Relaxed structures: SnGeO3

Sheets with different numbers of (100) layers were taken from layered SnGeO3, stacked as in the bulk. Indices refer to the conventional cell of the ordered crystal (P21/c). Each sheet stands free in vacuum, and its atoms and in-plane lattice relaxed.

SnGeO3 (P21/c), relaxed in r2SCAN+rVV10:
{"group": "P2_1/c", "cell": {"a": 6.875, "b": 9.081, "c": 5.799, "beta": 104.4}, "sites": [["Ge", "4e", 0.2852, 0.7367, 0.517], ["O", "4e", 0.1024, 0.6236, 0.9641], ["O", "4e", 0.1573, 0.5686, 0.4744], ["O", "4e", 0.435, 0.7427, 0.8119], ["Sn", "4e", 0.1306, 0.0793, 0.2856]]}

A sheet of SnGeO3 (P21/c), 1 layer, relaxed in r2SCAN+rVV10:
20
Lattice="9.2582 0 0 0 5.7927 0 0 0 19.028" pbc="T T F"
O 7.012 1.086 6.666
O 6.875 3.982 6.666
Ge 6.842 2.53 7.656
Ge 7.046 5.427 7.656
O 5.317 2.506 8.516
O 8.57 5.403 8.516
Sn 0.688 1.436 8.628
Sn 3.941 4.332 8.628
O 8.121 2.536 8.868
O 5.766 5.432 8.868
O 3.492 0.36 10.16
O 1.137 3.257 10.16
Sn 5.317 1.46 10.4
Sn 8.57 4.357 10.4
O 0.688 0.39 10.512
O 3.941 3.286 10.512
Ge 2.213 0.366 11.372
Ge 2.416 3.262 11.372
O 2.383 1.811 12.362
O 2.246 4.707 12.362

A sheet of SnGeO3 (P21/c), 1 layer, relaxed in rVV10:
20
Lattice="9.2631 0 0 0 5.9073 0 0 0 19.028" pbc="T T F"
O 7.02 1.083 6.564
O 6.875 4.036 6.564
Ge 6.819 2.555 7.579
Ge 7.075 5.509 7.579
O 5.257 2.519 8.44
O 8.638 5.473 8.44
Sn 0.72 1.467 8.636
Sn 3.911 4.42 8.636
O 8.092 2.557 8.849
O 5.803 5.511 8.849
O 3.46 0.396 10.179
O 1.171 3.35 10.179
Sn 5.352 1.487 10.392
Sn 8.543 4.441 10.392
O 0.625 0.435 10.588
O 4.006 3.388 10.588
Ge 2.188 0.399 11.449
Ge 2.444 3.352 11.449
O 2.388 1.871 12.464
O 2.243 4.825 12.464

A sheet of SnGeO3 (P21/c), 2 layers, relaxed in r2SCAN+rVV10:
40
Lattice="9.1834 0 0 0 5.796 0 0 0 25.5128" pbc="T T F"
O 6.953 1.079 6.562
O 6.822 3.977 6.562
Ge 6.779 2.524 7.551
Ge 6.996 5.422 7.551
O 5.256 2.501 8.414
O 8.519 5.399 8.414
Sn 0.694 1.43 8.551
Sn 3.898 4.328 8.551
O 8.053 2.528 8.77
O 5.722 5.426 8.77
O 3.458 0.374 10.09
O 1.134 3.272 10.09
Sn 5.302 1.457 10.311
Sn 8.473 4.355 10.311
O 0.655 0.412 10.455
O 3.936 3.31 10.455
Ge 2.184 0.382 11.301
Ge 2.408 3.28 11.301
O 2.366 1.827 12.3
O 2.226 4.725 12.3
O 6.958 2.768 13.213
O 6.817 5.666 13.213
Ge 6.999 1.315 14.211
Ge 6.776 4.213 14.211
O 8.528 1.285 15.058
O 5.247 4.183 15.058
Sn 3.881 0.24 15.202
Sn 0.711 3.138 15.202
O 5.725 1.323 15.423
O 8.05 4.221 15.423
O 3.461 2.067 16.743
O 1.131 4.965 16.743
Sn 8.49 0.267 16.962
Sn 5.285 3.165 16.962
O 0.665 2.094 17.099
O 3.927 4.992 17.099
Ge 2.187 2.071 17.962
Ge 2.404 4.969 17.962
O 2.23 0.618 18.951
O 2.362 3.516 18.951

A sheet of SnGeO3 (P21/c), 2 layers, relaxed in rVV10:
40
Lattice="9.1622 0 0 0 5.9135 0 0 0 25.5128" pbc="T T F"
O 6.937 1.078 6.536
O 6.806 4.034 6.536
Ge 6.732 2.552 7.549
Ge 7.011 5.508 7.549
O 5.172 2.518 8.414
O 8.572 5.475 8.414
Sn 0.724 1.458 8.645
Sn 3.857 4.415 8.645
O 7.996 2.547 8.829
O 5.747 5.504 8.829
O 3.408 0.415 10.201
O 1.173 3.372 10.201
Sn 5.333 1.482 10.383
Sn 8.41 4.438 10.383
O 0.573 0.469 10.626
O 4.009 3.425 10.626
Ge 2.14 0.423 11.465
Ge 2.441 3.379 11.465
O 2.368 1.895 12.496
O 2.213 4.852 12.496
O 6.949 2.793 13.016
O 6.794 5.75 13.016
Ge 7.022 1.309 14.048
Ge 6.721 4.266 14.048
O 8.59 1.263 14.887
O 5.154 4.219 14.887
Sn 3.829 0.25 15.129
Sn 0.752 3.207 15.129
O 5.755 1.316 15.312
O 7.989 4.273 15.312
O 3.415 2.141 16.684
O 1.166 5.097 16.684
Sn 8.438 0.273 16.868
Sn 5.305 3.23 16.868
O 0.59 2.17 17.099
O 3.991 5.127 17.099
Ge 2.151 2.136 17.964
Ge 2.43 5.093 17.964
O 2.225 0.654 18.976
O 2.356 3.61 18.976
